Relaxed structures: Sn2S3Se

In strained Sn2S3Se, one S atom in 12 (site 2 of 3) was replaced by Cl, As or Br. All runs used one cell of 24 atoms, in which the atoms and the lattice normal to the strained plane relaxed.

Sn2S3Se (P3m1), under +1% of biaxial strain in the (0001) plane, relaxed in PBE+D3(BJ) (GPAW):
{"group": "P3m1", "cell": {"a": 3.746, "c": 11.645}, "sites": [["S", "1b", "1/3", "2/3", 0.0033], ["S", "1b", "1/3", "2/3", 0.4925], ["S", "1c", "2/3", "1/3", 0.2521], ["Se", "1a", 0, 0, 0.7559], ["Sn", "1a", 0, 0, 0.1283], ["Sn", "1c", "2/3", "1/3", 0.6178]]}

Cl substituting for S (site 2 of 3) in Sn2S3Se (P3m1), under +1% of biaxial strain in the (0001) plane, 1 in 12, relaxed in PBE+D3(BJ) (GPAW):
{"group": "P3m1", "cell": {"a": 7.492, "c": 11.698}, "sites": [["Cl", "1a", 0, 0, 0.9962], ["S", "1a", 0, 0, 0.4922], ["S", "1c", "2/3", "1/3", 0.2632], ["S", "3d", 0.0014, 0.5007, 0.4918], ["S", "3d", 0.1651, 0.3302, 0.25], ["S", "3d", 0.5022, 0.0044, 0.0029], ["Se", "1b", "1/3", "2/3", 0.7555], ["Se", "3d", 0.3346, 0.1673, 0.7544], ["Sn", "1b", "1/3", "2/3", 0.1243], ["Sn", "1c", "2/3", "1/3", 0.6158], ["Sn", "3d", 0.1665, 0.333, 0.6173], ["Sn", "3d", 0.347, 0.1735, 0.1347]]}

As substituting for S (site 2 of 3) in Sn2S3Se (P3m1), under +1% of biaxial strain in the (0001) plane, 1 in 12, spin-polarized, relaxed in PBE+D3(BJ) (GPAW):
{"group": "P3m1", "cell": {"a": 7.492, "c": 11.288}, "sites": [["As", "1a", 0, 0, 0.9778], ["S", "1a", 0, 0, 0.4949], ["S", "1c", "2/3", "1/3", 0.2473], ["S", "3d", 0.0062, 0.5031, 0.9954], ["S", "3d", 0.1665, 0.3331, 0.2534], ["S", "3d", 0.5001, 0.0002, 0.4939], ["Se", "1b", "1/3", "2/3", 0.7644], ["Se", "3d", 0.3316, 0.1658, 0.7681], ["Sn", "1b", "1/3", "2/3", 0.1289], ["Sn", "1c", "2/3", "1/3", 0.6217], ["Sn", "3d", 0.1666, 0.3332, 0.6237], ["Sn", "3d", 0.3344, 0.1672, 0.1205]]}

Br substituting for S (site 2 of 3) in Sn2S3Se (P3m1), under +1% of biaxial strain in the (0001) plane, 1 in 12, relaxed in PBE+D3(BJ) (GPAW):
{"group": "P3m1", "cell": {"a": 7.492, "c": 11.796}, "sites": [["Br", "1a", 0, 0, 0.9855], ["S", "1a", 0, 0, 0.4925], ["S", "1c", "2/3", "1/3", 0.2649], ["S", "3d", 0.0029, 0.5015, 0.4911], ["S", "3d", 0.1653, 0.3307, 0.2518], ["S", "3d", 0.5026, 0.0052, 0.0066], ["Se", "1b", "1/3", "2/3", 0.7538], ["Se", "3d", 0.337, 0.1685, 0.7515], ["Sn", "1b", "1/3", "2/3", 0.1265], ["Sn", "1c", "2/3", "1/3", 0.6122], ["Sn", "3d", 0.1666, 0.3331, 0.6164], ["Sn", "3d", 0.3473, 0.1737, 0.1374]]}
